HfTi2VSe8 (P2/m)

HfTi2VSe8 was built from HfTi2VO8 (P2/m; itself made from TiO2 by substitution) by replacing O by Se.

PBEsol: plane-wave DFT (VASP), gave the structure
r2SCAN+rVV10: meta-GGA DFT (VASP), at the PBEsol geometry

Computing times, on virtual CPUs of a shared server
Method | k-points | Work | Runs | Total CPU time
PBEsol (VASP) | 6×8×3 or 6×9×3 | 3 cells of 12 atoms, relaxed | 27 | 11 h
r2SCAN+rVV10 (VASP) | 6×8×3 or 6×9×3 | 2 cells of 12 atoms, fixed geometry | 2 | 6.2 h
This crystal was computed as one of a series. A total includes any relaxation, mostly from another method's geometry, and further runs for band edges, spin states, other properties or references, whose cells and meshes can differ.

The density of states is a broadened average over interpolated bands, and can be 20% or more from the value at the Fermi level itself. The spins were started parallel, and another order may lie lower. A review of the runs doubts the density of states, as the average over energy may be far from the value at the Fermi level itself, and can even change the other way.

The crystal is monoclinic (P2/m). Its primitive cell in extended XYZ format, in Å:
12
Lattice="5.5849 0 -0.0161 0 3.4986 0 -0.0334 0 12.8741" pbc="T T T"
Se 4.289 1.749 4.282
Se 4.019 0 1.049
Se 1.491 0 5.536
Se 1.274 1.749 2.364
Se 4.277 1.749 10.494
Se 4.06 0 7.322
Se 1.532 0 11.809
Se 1.263 1.749 8.576
Ti 2.779 0 3.308
Ti 2.773 0 9.55
V -0.017 1.749 6.437
Hf 0 1.749 0

Property | PBEsol | r2SCAN+rVV10
Formation energy (eV/atom) | −0.939 | n/a
Spin moment per atom (μB) | 0.09 | 0.09
Volume per atom (Å³) | 20.96 | n/a
Density of states within 0.4 eV of E_F (states/eV per atom) | 0.41 | 0.29

It has no band gap in PBEsol, and the states at the Fermi level are mainly V d, Ti d and Se p.